Computed properties of CrCoSeTe (P3m1)

This crystal was modelled from CrFeSeTe (P3m1; itself made from CrTe by substitution) by replacing Fe by Co.

Structure relaxed by PBEsol in the program Quantum ESPRESSO. Also run on that structure: r2SCAN (VASP). Relaxed separately: the machine-learned potential MACE-MPA-0.

Computing times, on virtual CPUs of a shared server
Method | k-points | One run
PBEsol (Quantum ESPRESSO) | 11×11×7 | 2.2 min on 8 CPUs
r2SCAN (VASP) | 11×11×7 | not given
MACE-MPA-0 | n/a | under 1 s on 1 CPU
One run is the wall time to compute the 4-atom cell from scratch, at fixed geometry with those k-points, plus any analysis of its bands, orbitals and charges, which differs between methods.

The Fermi velocity is from interpolated bands, which at times puts it 10 to 20% too low. The density of states is a broadened average over interpolated bands, and can be 20% or more from the value at the Fermi level itself. Bulk CrCoSeTe was computed with parallel spins. At its relaxed geometry under PBEsol, one antiparallel start ends about 60 meV per magnetic atom higher, and no other order was tried.

Formation energy (eV/atom): PBEsol gives −0.061, MACE-MPA-0 gives −0.115
Spin moment per atom (μB): PBEsol gives 1.21, r2SCAN gives 1.25
Volume per atom (Å³): PBEsol gives 17.71, MACE-MPA-0 gives 18.26
Bulk modulus (GPa): MACE-MPA-0 gives 75
Density of states at E_F (states/eV per atom): PBEsol gives 0.59, r2SCAN gives 0.21
Mean Fermi velocity (10⁵ m/s): PBEsol gives 2.5, r2SCAN gives 3.9

It has no band gap in PBEsol, and the states at the Fermi level are mainly Co d and Cr d. Local-orbital LDA in the program SIESTA disagrees on the density of states at E_F, giving 0.97 states/eV per atom. Local-orbital PBE in the program CP2K has no result, as it didn't converge within the allowed steps.

At 0 K, MACE-MPA-0 finds no imaginary vibration in a supercell of 32 atoms.

The crystal is trigonal (P3m1). Its primitive cell in POSCAR format:
CrCoSeTe
1.0
3.9021 0 0
-1.9511 3.3793 0
0 0 5.3726
Cr Co Se Te
1 1 1 1
Direct
0 0 0.0157
0 0 0.4918
0.6667 0.3333 0.2622
0.3333 0.6667 0.7303